Cubic Hf6Ni16Si7 from first principles

The starting structure is Materials Project mp-580744.

VASP relaxed the atoms and the lattice in PBE, with PBE PAW potentials (Si, Ni_pv, Hf_pv), a 520 eV cutoff, Gaussian smearing of 0.1 eV and 4×4×4 k-points along the computed cell's own vectors. The spins are collinear and spin–orbit coupling is left out, so no moment has an orbital part. An atom's moment is the part within a sphere round it, so the atoms' moments needn't add up to the cell's.

Computing times, on virtual CPUs of a shared server
Method | k-points | Work | Runs | Total CPU time
PBE (VASP) | 4×4×4 | 1 cell of 29 atoms, relaxed | 2 | 94 min
A total includes any relaxation, mostly from another method's geometry, and further runs for band edges, spin states, other properties or references, whose cells and meshes can differ.

The PBE formation energy is against the pure elements, each relaxed by the same method, and has no fitted corrections. In a test on known compounds, such values lay typically 0.05 eV per atom from measured enthalpies, and over 0.18 in one case of ten. It doesn't show whether the crystal is stable against other compounds.

The crystal is cubic, Fm-3m (No. 225), with a = 11.397 Å. These and the sites are of the conventional cell, and the computed one has 29 atoms.

Element | Site | Position | Spin moment in PBE (μB)
Si | 24d | 0, 1/4, 1/4 | 0.00
Si | 4a | 0, 0, 0 | 0.00
Ni | 32f | 0.1681, 0.1681, 0.3319 | 0.00
Ni | 32f | 0.1180, 0.1180, 0.1180 | 0.00
Hf | 24e | 0, 0, 0.2949 | 0.00

Net spin moment of the 29-atom cell: PBE gives 0.00 μB
Formation energy: PBE gives −0.781 eV/atom
Volume: PBE gives 12.76 Å³ per atom

In PBE the state given has no atom with a moment of 0.1 μB or more, and no gap or one of under 0.1 eV. Its spins started with sizes of 1.5 μB on Ni. The crystal was relaxed from a start with parallel spins. No antiparallel start was tried, and one might keep its moments. The relaxation kept the symmetry of the atoms and their starting spins. Any distortions of under 0.02 Å were then averaged out.